Crystal record: MnFeB2 (Imm2)

This crystal was built from RuB (Immm) by replacing 50% of the Ru by Fe in an ordered pattern, then replacing Ru by Mn.

The geometry is from PBEsol (our DFT code, 420 eV cutoff) under symmetry constraints. Values from the hybrid HSE06 (our DFT code), the machine-learned potential MACE-MPA-0 and r2SCAN (our DFT code) follow a separate relaxation.

Computing times, on virtual CPUs of a shared AMD EPYC server
Method | k-points | One run
PBEsol (our DFT code) | 14×14×14 | 50 s on 1 CPU
r2SCAN (our DFT code) | 14×14×14 | 41 s on 1 CPU
OFR2 (VASP) | 14×14×14 | not given
HSE06 (our DFT code) | 11×11×11 | 36 s on 4 CPUs
HISS (our DFT code) | 11×11×11 | 33 s on 4 CPUs
RPA@r2SCAN (VASP) | n/a | not given
MACE-MPA-0 | n/a | under 1 s on 1 CPU
PBEsol+DMFT (w2dynamics) | 14×14×14 | not given
One run is the wall time to compute the 4-atom cell from scratch, at fixed geometry with those k-points, plus any analysis of its bands, orbitals and charges, which differs between methods. The RPA's time for a cell covers about twenty starts of its program, on the primitive cell and several k-meshes, which count as one run. DMFT's k-points and times are for primitive cells, which can have fewer atoms, and one run covers its bands and all the iterations of its loop.

The properties listed below are for a state with no moment on Fe or Mn. The formation energy's elemental references include antiferromagnetic fcc Mn. HSE06 tends to make a metal's bands too wide and its moments too large, so a GGA is often nearer to measurement. The density of states is a broadened average over interpolated bands, and can be 20% or more from the value at the Fermi level itself. A review of the runs doubts the formation energy, volume per atom and density of states from HSE06 (our DFT code) and HISS (our DFT code), as a missing or small moment may come from starting with too little spin, or none.

Orthorhombic, Imm2 (No. 44), with a = 2.630 Å, b = 4.604 Å, c = 5.451 Å
B 4d (0, 0.312, 0.999)
Fe 2a (0, 0, 0.253)
Mn 2a (0, 0, 0.749)

At 0 K, PBEsol finds no imaginary vibration at the zone centre. The RPA's numerical error is about 5 meV per atom in a crystal with a clear gap and 15 in one without, or at times three times that, so it doesn't resolve smaller differences. Its formation energies count from magnetic elements whose own energies can be 0.1 to 0.2 eV per atom off. In RPA@r2SCAN (VASP), at the PBEsol geometry and so with some strain energy, this crystal's formation energy from the elements is −0.144 eV/atom.

Property | Method and value
Formation energy (eV/atom) | PBEsol gives −0.308, HSE06 gives 0.499, MACE-MPA-0 gives −0.208, r2SCAN gives −0.027
Volume per atom (Å³) | PBEsol gives 8.25, HSE06 gives 8.14, MACE-MPA-0 gives 8.71, r2SCAN gives 8.34
Bulk modulus (GPa) | PBEsol gives 291, MACE-MPA-0 gives 178, r2SCAN gives 286
Density of states at E_F (states/eV per atom) | PBEsol gives 0.69, HSE06 gives 0.17, r2SCAN gives 0.59
Shear modulus (GPa) | PBEsol gives 158, MACE-MPA-0 gives 94, r2SCAN gives 165
Debye temperature from elasticity (K) | PBEsol gives 799, MACE-MPA-0 gives 623, r2SCAN gives 817

It has no band gap in PBEsol, and the states at the Fermi level are mainly Mn d and Fe d. It has none in HSE06 or HISS either. Dynamical mean-field theory (PBEsol+DMFT in w2dynamics; U = 6.6 eV and J = 0.82 eV on Fe d; U = 6 eV and J = 0.76 eV on Mn d) describes the paramagnet at 600 K. Such results depend on U and J. The paramagnet is a Fermi liquid. It has a mass enhancement of 1.4 and no large unscreened d moment.

A sample of this composition has been made, with a cell that fits Pnma (Fries, 2017).